Relaxed structures: Pt3Zn3Sn2

Biaxial strain was applied to Pt3Zn3Sn2 in the (0001) plane. Positive strain is tensile. The atoms and the rest of the lattice relaxed, so that the only stress is the imposed one.

Pt3Zn3Sn2 (P-6m2), -1.5% biaxial strain in the (0001) plane, relaxed in PBEsol (VASP):
{"group": "P-6m2", "cell": {"a": 5.968, "c": 4.22}, "sites": [["Pt", "3j", 0.5042, 0.0084, 0], ["Sn", "1a", 0, 0, 0], ["Sn", "1d", "1/3", "2/3", 0.5], ["Zn", "3k", 0.3635, 0.1818, 0.5]]}

Pt3Zn3Sn2 (P-6m2), +1.5% biaxial strain in the (0001) plane, relaxed in PBEsol (VASP):
{"group": "P-6m2", "cell": {"a": 6.15, "c": 4.103}, "sites": [["Pt", "3j", 0.5051, 0.0102, 0], ["Sn", "1a", 0, 0, 0], ["Sn", "1d", "1/3", "2/3", 0.5], ["Zn", "3k", 0.3686, 0.1843, 0.5]]}

Pt3Zn3Sn2 (P-6m2), +3% biaxial strain in the (0001) plane, relaxed in PBEsol (VASP):
{"group": "P-6m2", "cell": {"a": 6.241, "c": 4.04}, "sites": [["Pt", "3j", 0.5057, 0.0113, 0], ["Sn", "1a", 0, 0, 0], ["Sn", "1d", "1/3", "2/3", 0.5], ["Zn", "3k", 0.372, 0.186, 0.5]]}

Pt3Zn3Sn2 (P-6m2), +3% biaxial strain in the (0001) plane, other dimensions held, relaxed in PBEsol (VASP):
{"group": "P-6m2", "cell": {"a": 6.241, "c": 4.157}, "sites": [["Pt", "3j", 0.5054, 0.0108, 0], ["Sn", "1a", 0, 0, 0], ["Sn", "1d", "1/3", "2/3", 0.5], ["Zn", "3k", 0.3732, 0.1866, 0.5]]}
